Relaxed structures: ZnPbF6

In ZnPbF6, one Zn atom in 4 was replaced by Ga or Au. All runs used one cell of 32 atoms, in which the atoms and the lattice relaxed.

ZnPbF6 (R-3), relaxed in r2SCAN (our DFT code):
{"group": "R-3", "cell": {"a": 5.172, "c": 14.324}, "sites": [["F", "18f", 0.0073, 0.3622, 0.2488], ["Pb", "3a", 0, 0, 0], ["Zn", "3b", 0, 0, 0.5]]}

ZnPbF6 (R-3), relaxed in LDA (our DFT code):
{"group": "R-3", "cell": {"a": 5.007, "c": 14.194}, "sites": [["F", "18f", 0.0047, 0.3232, 0.5817], ["Pb", "3a", 0, 0, 0], ["Zn", "3b", 0, 0, 0.5]]}

Ga substituting for Zn in ZnPbF6 (R-3), 1 in 4, relaxed in r2SCAN (our DFT code):
{"group": "R-3", "cell": {"a": 10.379, "c": 14.352}, "sites": [["F", "18f", 0.005, 0.6819, 0.7515], ["F", "18f", 0.0053, 0.182, 0.7512], ["F", "18f", 0.0091, 0.1533, 0.4234], ["F", "18f", 0.0145, 0.8436, 0.9153], ["Ga", "3b", 0, 0, 0.5], ["Pb", "3a", 0, 0, 0], ["Pb", "9e", 0, 0.5, 0], ["Zn", "9d", 0, 0.5, 0.5]]}

Ga substituting for Zn in ZnPbF6 (R-3), 1 in 4, relaxed in PBEsol (Quantum ESPRESSO):
{"group": "R-3", "cell": {"a": 10.607, "c": 14.262}, "sites": [["F", "18f", 0.0045, 0.188, 0.7517], ["F", "18f", 0.0048, 0.6881, 0.7515], ["F", "18f", 0.0148, 0.1538, 0.4229], ["F", "18f", 0.0209, 0.85, 0.915], ["Ga", "3b", 0, 0, 0.5], ["Pb", "3a", 0, 0, 0], ["Pb", "9e", 0, 0.5, 0], ["Zn", "9d", 0, 0.5, 0.5]]}

Ga substituting for Zn in ZnPbF6 (R-3), 1 in 4, relaxed in LDA (our DFT code):
{"group": "R-3", "cell": {"a": 10.041, "c": 14.237}, "sites": [["F", "18f", 0.0001, 0.8473, 0.5767], ["F", "18f", 0.0018, 0.6607, 0.4188], ["F", "18f", 0.007, 0.1749, 0.7513], ["F", "18f", 0.0076, 0.8349, 0.9148], ["Ga", "3b", 0, 0, 0.5], ["Pb", "3a", 0, 0, 0], ["Pb", "9e", 0, 0.5, 0], ["Zn", "9d", 0, 0.5, 0.5]]}

Au substituting for Zn in ZnPbF6 (R-3), 1 in 4, spin-polarized, relaxed in r2SCAN (our DFT code):
{"group": "R-3", "cell": {"a": 10.38, "c": 14.665}, "sites": [["Au", "3b", 0, 0, 0.5], ["F", "18f", 0.0049, 0.185, 0.7508], ["F", "18f", 0.0057, 0.8358, 0.5927], ["F", "18f", 0.0066, 0.3228, 0.2421], ["F", "18f", 0.0225, 0.8499, 0.9172], ["Pb", "3a", 0, 0, 0], ["Pb", "9e", 0, 0.5, 0], ["Zn", "9d", 0, 0.5, 0.5]]}

Au substituting for Zn in ZnPbF6 (R-3), 1 in 4, spin-polarized, relaxed in PBEsol (Quantum ESPRESSO):
{"group": "R-3", "cell": {"a": 10.608, "c": 14.525}, "sites": [["Au", "3b", 0, 0, 0.5], ["F", "18f", 0.0016, 0.1647, 0.41], ["F", "18f", 0.0052, 0.3166, 0.2422], ["F", "18f", 0.0062, 0.1905, 0.7499], ["F", "18f", 0.0272, 0.8553, 0.9167], ["Pb", "3a", 0, 0, 0], ["Pb", "9e", 0, 0.5, 0], ["Zn", "9d", 0, 0.5, 0.5]]}

Au substituting for Zn in ZnPbF6 (R-3), 1 in 4, spin-polarized, relaxed in LDA (our DFT code):
{"group": "R-3", "cell": {"a": 10.051, "c": 14.54}, "sites": [["Au", "3b", 0, 0, 0.5], ["F", "18f", 0.0043, 0.3423, 0.9085], ["F", "18f", 0.0058, 0.1778, 0.7519], ["F", "18f", 0.0134, 0.8388, 0.5917], ["F", "18f", 0.015, 0.8407, 0.9168], ["Pb", "3a", 0, 0, 0], ["Pb", "9e", 0, 0.5, 0], ["Zn", "9d", 0, 0.5, 0.5]]}
